Trigonal Co7Cu3 from first principles

Co7Cu3 was built from Co7Pd3 (P3m1; itself made from Co by substitution) by replacing Pd by Cu.

How was it computed?
We optimised the atoms and lattice with plane-wave PBE in VASP, keeping the symmetry. For comparison we relaxed it with the machine-learned potential PET-OMat-S.

Computing times, on virtual CPUs of a shared server
Method | k-points | One run
PBE (VASP) | 14×14×2 | 2.5 min on 12 CPUs
PET-OMat-S | n/a | under 1 s on 1 CPU
One run is the wall time to compute the 10-atom cell from scratch, at fixed geometry with those k-points, plus any analysis of its bands, orbitals and charges, which differs between methods.

The density of states is a broadened average over interpolated bands, and can be 20% or more from the value at the Fermi level itself. The spins were started parallel, and another order may lie lower.

What does the calculation predict?
Formation energy (eV/atom): PBE gives 0.075, PET-OMat-S gives 0.080
Spin moment per atom (μB): PBE gives 1.15
Volume per atom (Å³): PBE gives 11.22, PET-OMat-S gives 11.13
Bulk modulus (GPa): PET-OMat-S gives 171
Density of states at E_F (states/eV per atom): PBE gives 0.79

It has no band gap in PBE, and the states at the Fermi level are mainly Co d.

What is known of its stability?
At 0 K, PET-OMat-S finds no imaginary vibration at the zone centre. In PBE it is unstable against its elements.

Where are the atoms?
The crystal is trigonal (P3m1). Its primitive cell in POSCAR format:
Co7Cu3
1.0
2.1658 0 -1.2504
-2.1658 0 -1.2504
0 20.7161 0
Co Cu
7 3
Direct
0.6667 0.3333 0.1565
0.3333 0.6667 0.2512
0.6667 0.3333 0.3504
0.3333 0.6667 0.4449
0.3333 0.6667 0.6513
0.6667 0.3333 0.7451
0.6667 0.3333 0.9509
0.3333 0.6667 0.0533
0.6667 0.3333 0.5481
0.3333 0.6667 0.8484